ScCrIr6 (P4/mmm)

ScCrIr6 was derived from TiCrIr6 (P4/mmm) by replacing Ti by Sc.

VASP relaxed the cell in PBEsol, with PBE PAW potentials (Sc_sv, Cr_pv, Ir), a 500 eV cutoff, Gaussian smearing of 0.1 eV. That geometry also served for the hybrid HSE06 (our DFT code) and mTASK (VASP). A copy was also relaxed with the machine-learned potential SevenNet-l3i5.

Computing times, on virtual CPUs of a shared AMD EPYC server
Method | k-points | One run
PBEsol (VASP) | 7×7×9 | not given
mTASK (VASP) | 7×7×9 | not given
r2SCAN (our DFT code) | 7×7×9 | 66 s on 2 CPUs
HSE06 (our DFT code) | 6×6×7 | 41 s on 6 CPUs
SevenNet-l3i5 | n/a | under 1 s on 1 CPU
PBEsol+DMFT (w2dynamics) | 10×8×8 | not given
One run is the wall time to compute the 8-atom cell from scratch, at fixed geometry with those k-points, plus any analysis of its bands, orbitals and charges, which differs between methods. DMFT's k-points and times are for primitive cells, which can have fewer atoms, and one run covers its bands and all the iterations of its loop.

The properties listed below are for a state with no moment on Cr. HSE06 tends to make a metal's bands too wide and its moments too large, so a GGA is often nearer to measurement. mTASK is a more strongly nonlocal form of the meta-GGA TASK, made for the gaps of low-dimensional materials. The density of states is a broadened average over interpolated bands, and can be 20% or more from the value at the Fermi level itself.

The crystal is tetragonal (P4/mmm). Its primitive cell in fractional coordinates:
a, b, c = 5.444, 5.444, 3.811 Å; α, β, γ = 90°, 90°, 90°
Sc 0 0 0
Cr 0.5 0.5 0
Ir 0 0.5 0
Ir 0.5 0 0
Ir 0.2608 0.2608 0.5
Ir 0.7392 0.7392 0.5
Ir 0.7392 0.2608 0.5
Ir 0.2608 0.7392 0.5

Property | Method and value
Formation energy (eV/atom) | PBEsol gives −0.415, SevenNet-l3i5 gives −0.413
Volume per atom (Å³) | PBEsol gives 14.12, SevenNet-l3i5 gives 14.61
Bulk modulus (GPa) | SevenNet-l3i5 gives 315
Density of states at E_F (states/eV per atom) | PBEsol gives 0.67, HSE06 gives 0.40, mTASK gives 0.56
Shear modulus (GPa) | SevenNet-l3i5 gives 131
Debye temperature from elasticity (K) | SevenNet-l3i5 gives 370
Highest phonon at Γ (cm⁻¹) | SevenNet-l3i5 gives 266

It has no band gap in PBEsol, and the states at the Fermi level are mainly Ir d. It has none in HSE06 either. LDA in our DFT code disagrees on the shear modulus, giving 190 GPa. Dynamical mean-field theory (PBEsol+DMFT in w2dynamics; U = 4.5 eV and J = 0.7 eV on Cr d) describes the paramagnet at 600 K. Such results depend on U and J. The paramagnet is a Fermi liquid. It has a mass enhancement of 1.1 and no large unscreened d moment.

At 0 K, PBEsol in our DFT code finds no imaginary vibration at the zone centre.